Tetragonal MnNi4Ge6 from first principles

This crystal was built from MnCo4Ge6 (I-42m) by replacing Co by Ni.

Method
r2SCAN: meta-GGA DFT, gave the structure
HSE06: hybrid DFT, relaxed for itself
PBEsol: plane-wave DFT, relaxed for itself

Computing times, on virtual CPUs of a shared AMD EPYC server
Method | k-points | One run
r2SCAN | 7×7×7 | 3.5 min on 1 CPU
PBEsol | 7×7×7 | 2.2 min on 1 CPU
r2SCAN (second run) | 7×7×7 | 2.1 min on 1 CPU
HSE06 | 7×7×7 | 1.7 min on 16 CPUs
PBEsol+DMFT (w2dynamics) | 8×8×8 | not given
One run is the wall time to compute the 11-atom cell from scratch, at fixed geometry with those k-points, plus any analysis of its bands, orbitals and charges, which differs between methods. DMFT's k-points and times are for primitive cells, which can have fewer atoms, and one run covers its bands and all the iterations of its loop.

r2SCAN tends to overstate a metal's moments. The formation energy's elemental references include antiferromagnetic fcc Mn. HSE06 tends to make a metal's bands too wide and its moments too large, so a GGA is often nearer to measurement. Bulk MnNi4Ge6 was computed with parallel spins. At its relaxed geometry under PBEsol, the lower of two antiparallel starts ends about 25 meV per magnetic atom higher, and no other order was tried.

Structure
The crystal is tetragonal (I-42m). Its primitive cell in fractional coordinates:
a, b, c = 6.122, 6.122, 6.122 Å; α, β, γ = 118.88°, 118.88°, 91.95°
Mn 0 0 0
Ni 0.6236 0.6236 0.3851
Ni 0.3764 0.7615 0
Ni 0.2385 0.2385 0.6149
Ni 0.7615 0.3764 0
Ge 0.5 0 0.5
Ge 0 0.5 0.5
Ge 0.8643 0.8643 0.2983
Ge 0.1357 0.434 0
Ge 0.566 0.566 0.7017
Ge 0.434 0.1357 0

Properties
Property | Method and value
Formation energy (eV/atom) | r2SCAN gives −0.083, HSE06 gives −0.158, PBEsol gives −0.129
Spin moment per atom (μB) | r2SCAN gives 0.40, HSE06 gives 0.42, PBEsol gives 0.35
Volume per atom (Å³) | r2SCAN gives 14.99, HSE06 gives 14.96, PBEsol gives 14.67
Bulk modulus (GPa) | r2SCAN gives 119, PBEsol gives 125

It has no band gap in r2SCAN. It has none in HSE06 either. Dynamical mean-field theory (PBEsol+DMFT in w2dynamics; U = 6 eV and J = 0.76 eV on Mn d; U = 8.5 eV and J = 0.93 eV on Ni d) describes the paramagnet at 600 K. Such results depend on U and J. The paramagnet is a bad metal, in which d electrons of Mn scatter too strongly to form quasiparticles, so it has no mass enhancement. It has unscreened d moments of up to 3.8 μB.

Stability
At 0 K, PBEsol finds no imaginary vibration at the zone centre.